Crystal record: CoAl2Ga2 (C2/m)

CoAl2Ga2 was derived from CoAl2Si2 (C2/m) by replacing Si by Ga.

VASP relaxed the cell in r2SCAN, with PBE PAW potentials (Al, Co, Ga_d), a 500 eV cutoff, Gaussian smearing of 0.1 eV. A copy was also relaxed with PBEsol (GPAW).

Computing times, on virtual CPUs of a shared Intel Xeon server
Method | k-points | One run
r2SCAN (VASP) | 10×10×4 | not given
PBEsol (GPAW) | 10×10×4 | 4.6 min on 4 CPUs
One run is the wall time to compute the 10-atom cell from scratch, at fixed geometry with those k-points, plus any analysis of its bands, orbitals and charges, which differs between methods.

The properties listed below are for a state with no moment on Co. The density of states is a broadened average over interpolated bands, and can be 20% or more from the value at the Fermi level itself.

Formation energy (eV/atom): r2SCAN gives −0.203, PBEsol gives −0.251
Volume per atom (Å³): r2SCAN gives 15.04, PBEsol gives 15.18
Density of states at E_F (states/eV per atom): r2SCAN gives 0.33, PBEsol gives 0.34

It has no band gap in r2SCAN, and the states at the Fermi level are mainly Co d and Ga p. The machine-learned potential MACE-MPA-0 has no result, as it relaxes the crystal to another structure.

data_CoAl2Ga2
_symmetry_space_group_name_H-M 'C2/m'
_symmetry_Int_Tables_number 12
_cell_length_a 8.505
_cell_length_b 3.674
_cell_length_c 9.762
_cell_angle_alpha 90
_cell_angle_beta 99.5
_cell_angle_gamma 90
loop_
_atom_site_label
_atom_site_fract_x
_atom_site_fract_y
_atom_site_fract_z
Al1 0.0827 0 0.6931
Al2 0.6001 0 0.1584
Ga1 0.2995 0 0.0902
Ga2 0.3589 0 0.5436
Co1 0.2039 0 0.3066